Relaxed structures: In3Ga3As2Sb4

One point defect at a time was put into In3Ga3As2Sb4: In vacancy (site 1 of 3); As-on-In antisite (site 3 of 3). The perfect cell has 36 atoms. Its lattice was held, and the atoms relaxed.

A neutral In vacancy (site 1 of 3) in In3Ga3As2Sb4 (P3m1), 36-atom cell, spin-polarized, relaxed in r2SCAN:
{"group": "P31m", "cell": {"a": 7.563, "c": 21.701}, "sites": [["As", "1a", 0, 0, 0.218], ["As", "2b", "1/3", "2/3", 0.2101], ["As", "3c", 0, 0.6675, 0.7097], ["Ga", "1a", 0, 0, 0.3304], ["Ga", "1a", 0, 0, 0.677], ["Ga", "2b", "1/3", "2/3", 0.3244], ["Ga", "2b", "1/3", "2/3", 0.6783], ["Ga", "3c", 0, 0.6796, 0.8248], ["In", "2b", "1/3", "2/3", 0.9997], ["In", "3c", 0, 0.6648, 0.4993], ["In", "3c", 0, 0.6744, 0.1698], ["Sb", "1a", 0, 0, 0.5521], ["Sb", "1a", 0, 0, 0.8781], ["Sb", "2b", "1/3", "2/3", 0.5538], ["Sb", "2b", "1/3", "2/3", 0.8665], ["Sb", "3c", 0, 0.6639, 0.3689], ["Sb", "3c", 0, 0.7429, 0.0399]]}

A neutral In vacancy (site 1 of 3) in In3Ga3As2Sb4 (P3m1), 36-atom cell, spin-polarized, relaxed in PBEsol:
{"group": "P31m", "cell": {"a": 7.534, "c": 21.59}, "sites": [["As", "1a", 0, 0, 0.7819], ["As", "2b", "1/3", "2/3", 0.7915], ["As", "3c", 0, 0.3317, 0.2898], ["Ga", "1a", 0, 0, 0.3231], ["Ga", "1a", 0, 0, 0.6689], ["Ga", "2b", "1/3", "2/3", 0.3207], ["Ga", "2b", "1/3", "2/3", 0.6767], ["Ga", "3c", 0, 0.3184, 0.1741], ["In", "2b", "1/3", "2/3", 0.9997], ["In", "3c", 0, 0.3238, 0.8315], ["In", "3c", 0, 0.3362, 0.5008], ["Sb", "1a", 0, 0, 0.1183], ["Sb", "1a", 0, 0, 0.4483], ["Sb", "2b", "1/3", "2/3", 0.133], ["Sb", "2b", "1/3", "2/3", 0.4455], ["Sb", "3c", 0, 0.2485, 0.9614], ["Sb", "3c", 0, 0.3371, 0.6314]]}

A neutral As-on-In antisite (site 3 of 3) in In3Ga3As2Sb4 (P3m1), 36-atom cell, relaxed in r2SCAN:
{"group": "P31m", "cell": {"a": 7.563, "c": 21.701}, "sites": [["As", "1a", 0, 0, 0.1775], ["As", "1a", 0, 0, 0.7072], ["As", "2b", "1/3", "2/3", 0.7076], ["As", "3c", 0, 0.3341, 0.2157], ["Ga", "1a", 0, 0, 0.8214], ["Ga", "2b", "1/3", "2/3", 0.8219], ["Ga", "3c", 0, 0.3335, 0.3293], ["Ga", "3c", 0, 0.3336, 0.6757], ["In", "1a", 0, 0, 0.5007], ["In", "2b", "1/3", "2/3", 0.1747], ["In", "2b", "1/3", "2/3", 0.5003], ["In", "3c", 0, 0.3315, 0.9932], ["Sb", "1a", 0, 0, 0.0476], ["Sb", "1a", 0, 0, 0.3703], ["Sb", "2b", "1/3", "2/3", 0.0445], ["Sb", "2b", "1/3", "2/3", 0.3699], ["Sb", "3c", 0, 0.3328, 0.863], ["Sb", "3c", 0, 0.3338, 0.5524]]}

A neutral As-on-In antisite (site 3 of 3) in In3Ga3As2Sb4 (P3m1), 36-atom cell, relaxed in PBEsol:
{"group": "P31m", "cell": {"a": 7.534, "c": 21.59}, "sites": [["As", "1a", 0, 0, 0.2931], ["As", "1a", 0, 0, 0.8222], ["As", "2b", "1/3", "2/3", 0.2927], ["As", "3c", 0, 0.6672, 0.7844], ["Ga", "1a", 0, 0, 0.1784], ["Ga", "2b", "1/3", "2/3", 0.1779], ["Ga", "3c", 0, 0.6663, 0.3239], ["Ga", "3c", 0, 0.6667, 0.6703], ["In", "1a", 0, 0, 0.4995], ["In", "2b", "1/3", "2/3", 0.5002], ["In", "2b", "1/3", "2/3", 0.825], ["In", "3c", 0, 0.6691, 0.0071], ["Sb", "1a", 0, 0, 0.6296], ["Sb", "1a", 0, 0, 0.9522], ["Sb", "2b", "1/3", "2/3", 0.6305], ["Sb", "2b", "1/3", "2/3", 0.9555], ["Sb", "3c", 0, 0.666, 0.4475], ["Sb", "3c", 0, 0.6671, 0.1371]]}
